Computed properties of Nb4Si2BC (P312)

This crystal was built from Nb2GaC (P63/mmc) by replacing 50% of the C by B in an ordered pattern, then rearranging the B and C atoms into a pattern of space group P312, then replacing Ga by Si.

Method
Structure relaxed by r2SCAN in the program VASP. Relaxed separately: PBEsol (VASP) and the machine-learned potential MACE-MPA-0.

Computing times, on virtual CPUs of a shared Intel Xeon server
Method | k-points | One run
r2SCAN (VASP) | 7×7×2 | 3.4 min on 8 CPUs
PBEsol (VASP) | 7×7×2 | 3.1 min on 4 CPUs
OFR2 (VASP) | 7×7×2 | 3.5 min on 6 CPUs
MACE-MPA-0 | n/a | 1 s on 1 CPU
One run is the wall time to compute the 24-atom cell from scratch, at fixed geometry with those k-points, plus any analysis of its bands, orbitals and charges, which differs between methods.

The formation energy's elemental references include diamond-cubic C. The density of states is a broadened average over interpolated bands, and can be 20% or more from the value at the Fermi level itself.

Structure
Trigonal, P312 (No. 149), with a = 5.635 Å, c = 12.366 Å
B 1a (0, 0, 0), 1c (1/3, 2/3, 0), 1b (0, 0, 1/2)
C 1e (2/3, 1/3, 0), 1d (1/3, 2/3, 1/2), 1f (2/3, 1/3, 1/2)
Si 6l (0.0022, 0.3308, 0.2506)
Nb 6l (0.3383, 0.0001, 0.5981), 6l (0.6665, 0.0051, 0.1006)

Stability
At 0 K, MACE-MPA-0 finds no imaginary vibration at the zone centre.

Properties
Method | Formation energy (eV/atom) | Volume per atom (Å³) | Bulk modulus (GPa) | Density of states within 0.4 eV of E_F (states/eV per atom)
r2SCAN | −0.630 | 14.17 | n/a | 0.38
PBEsol | −0.642 | 13.88 | n/a | 0.39
MACE-MPA-0 | −0.585 | 14.26 | 152 | n/a

It has no band gap in r2SCAN, and the states at the Fermi level are mainly Nb d.